Relaxed structures: Hf2NbO6

A uniaxial stress strained Hf2NbO6 along [1-100]. Positive strain is tensile. Indices refer to the conventional cell of the ordered crystal (P-3m1). On the cubic axes of the simpler crystal in which Nb and Hf aren't told apart, [1-100] is of the type <211>. The atoms and the rest of the lattice relaxed, so that the only stress is the imposed one.

Hf2NbO6 (P-3m1), -1.5% uniaxial strain along [1-100], relaxed in PBEsol (VASP):
{"group": "C2/m", "cell": {"a": 6.014, "b": 3.544, "c": 8.76, "beta": 90.39}, "sites": [["Hf", "4i", 0.1665, 0.5, 0.668], ["Nb", "2a", 0, 0, 0], ["O", "4i", 0.0011, 0, 0.7532], ["O", "4i", 0.164, 0.5, 0.9183], ["O", "4i", 0.1685, 0.5, 0.4174]]}

Hf2NbO6 (P-3m1), -0.75% uniaxial strain along [1-100], relaxed in PBEsol (VASP):
{"group": "C2/m", "cell": {"a": 6.06, "b": 3.535, "c": 8.731, "beta": 90.18}, "sites": [["Hf", "4i", 0.1665, 0.5, 0.668], ["Nb", "2a", 0, 0, 0], ["O", "4i", 0.0005, 0, 0.7528], ["O", "4i", 0.1653, 0.5, 0.9189], ["O", "4i", 0.1676, 0.5, 0.4172]]}

Hf2NbO6 (P-3m1), +0.75% uniaxial strain along [1-100], relaxed in PBEsol (VASP):
{"group": "C2/m", "cell": {"a": 6.151, "b": 3.516, "c": 8.675, "beta": 90.19}, "sites": [["Hf", "4i", 0.1668, 0.5, 0.332], ["Nb", "2a", 0, 0, 0], ["O", "4i", 0.0004, 0, 0.7521], ["O", "4i", 0.1658, 0.5, 0.5833], ["O", "4i", 0.1679, 0.5, 0.0801]]}

Hf2NbO6 (P-3m1), +1.5% uniaxial strain along [1-100], relaxed in PBEsol (VASP):
{"group": "C2/m", "cell": {"a": 6.197, "b": 3.507, "c": 8.649, "beta": 90.37}, "sites": [["Hf", "4i", 0.1669, 0.5, 0.332], ["Nb", "2a", 0, 0, 0], ["O", "4i", 0.0007, 0, 0.7518], ["O", "4i", 0.1651, 0.5, 0.5836], ["O", "4i", 0.169, 0.5, 0.0798]]}

Hf2NbO6 (P-3m1), +1.5% uniaxial strain along [1-100], other dimensions held, relaxed in PBEsol (VASP):
{"group": "C2/m", "cell": {"a": 6.197, "b": 3.525, "c": 8.703, "beta": 90.0}, "sites": [["Hf", "4i", 0.1671, 0.5, 0.332], ["Nb", "2a", 0, 0, 0], ["O", "4i", 0, 0, 0.752], ["O", "4i", 0.1655, 0.5, 0.5834], ["O", "4i", 0.1684, 0.5, 0.0801]]}
